Relaxed structures: V2Ni3

In V2Ni3, every Ni atom was replaced by Co or Pt. Each began in the structure of V2Ni3, and the atoms and the lattice relaxed within its symmetry.

V2Ni3 (Cmcm), spin-polarized, relaxed in HSE03 (doubtful):
{"group": "Cmcm", "cell": {"a": 12.78, "b": 4.399, "c": 4.146}, "sites": [["Ni", "4c", 0, 0.3277, 0.25], ["Ni", "8g", 0.2013, 0.3295, 0.25], ["V", "8g", 0.1031, 0.1905, 0.75]]}

V2Ni3 (Cmcm), spin-polarized, relaxed in HSE06 (doubtful):
{"group": "Cmcm", "cell": {"a": 12.775, "b": 4.396, "c": 4.143}, "sites": [["Ni", "4c", 0, 0.3279, 0.25], ["Ni", "8g", 0.2014, 0.3293, 0.25], ["V", "8g", 0.1031, 0.1908, 0.75]]}

V2Co3 (Cmcm), relaxed in PBEsol:
{"group": "Cmcm", "cell": {"a": 12.739, "b": 4.294, "c": 4.043}, "sites": [["Co", "4c", 0, 0.3059, 0.25], ["Co", "8g", 0.2003, 0.3189, 0.25], ["V", "8g", 0.1072, 0.2127, 0.75]]}

V2Co3 (Cmcm), relaxed in HSE03:
{"group": "Cmcm", "cell": {"a": 12.822, "b": 4.265, "c": 4.066}, "sites": [["Co", "4c", 0, 0.3036, 0.25], ["Co", "8g", 0.1955, 0.3034, 0.25], ["V", "8g", 0.1102, 0.2297, 0.75]]}

V2Co3 (Cmcm), relaxed in HSE06:
{"group": "Cmcm", "cell": {"a": 12.832, "b": 4.256, "c": 4.065}, "sites": [["Co", "4c", 0, 0.3032, 0.25], ["Co", "8g", 0.1953, 0.3021, 0.25], ["V", "8g", 0.1104, 0.2309, 0.75]]}

V2Pt3 (Cmcm), relaxed in PBEsol:
{"group": "Cmcm", "cell": {"a": 13.576, "b": 4.737, "c": 4.376}, "sites": [["Pt", "4c", 0, 0.3175, 0.25], ["Pt", "8g", 0.1966, 0.3224, 0.25], ["V", "8g", 0.1024, 0.1766, 0.75]]}

V2Pt3 (Cmcm), relaxed in HSE03:
{"group": "Cmcm", "cell": {"a": 13.583, "b": 4.767, "c": 4.366}, "sites": [["Pt", "4c", 0, 0.318, 0.25], ["Pt", "8g", 0.1968, 0.3235, 0.25], ["V", "8g", 0.1028, 0.1748, 0.75]]}

V2Pt3 (Cmcm), relaxed in HSE06:
{"group": "Cmcm", "cell": {"a": 13.596, "b": 4.763, "c": 4.355}, "sites": [["Pt", "4c", 0, 0.3177, 0.25], ["Pt", "8g", 0.1968, 0.3228, 0.25], ["V", "8g", 0.1034, 0.1755, 0.75]]}

V2Pt3 (Cmcm), held on the lattice of V2Ni3, relaxed in r2SCAN:
{"group": "Cmcm", "cell": {"a": 12.738, "b": 4.382, "c": 4.118}, "sites": [["Pt", "4c", 0, 0.3196, 0.25], ["Pt", "8g", 0.1969, 0.3245, 0.25], ["V", "8g", 0.0998, 0.1714, 0.75]]}

V2Pt3 (Cmcm), held on the lattice of V2Ni3, relaxed in PBEsol:
{"group": "Cmcm", "cell": {"a": 12.634, "b": 4.382, "c": 4.083}, "sites": [["Pt", "4c", 0, 0.3202, 0.25], ["Pt", "8g", 0.1971, 0.3254, 0.25], ["V", "8g", 0.0996, 0.1699, 0.75]]}

V2Pt3 (Cmcm), held on the lattice of V2Ni3, relaxed in HSE03:
{"group": "Cmcm", "cell": {"a": 12.781, "b": 4.401, "c": 4.144}, "sites": [["Pt", "4c", 0, 0.3202, 0.25], ["Pt", "8g", 0.1971, 0.3254, 0.25], ["V", "8g", 0.0999, 0.1714, 0.75]]}

V2Pt3 (Cmcm), held on the lattice of V2Ni3, relaxed in HSE06:
{"group": "Cmcm", "cell": {"a": 12.776, "b": 4.399, "c": 4.141}, "sites": [["Pt", "4c", 0, 0.3203, 0.25], ["Pt", "8g", 0.1971, 0.3253, 0.25], ["V", "8g", 0.1, 0.1716, 0.75]]}
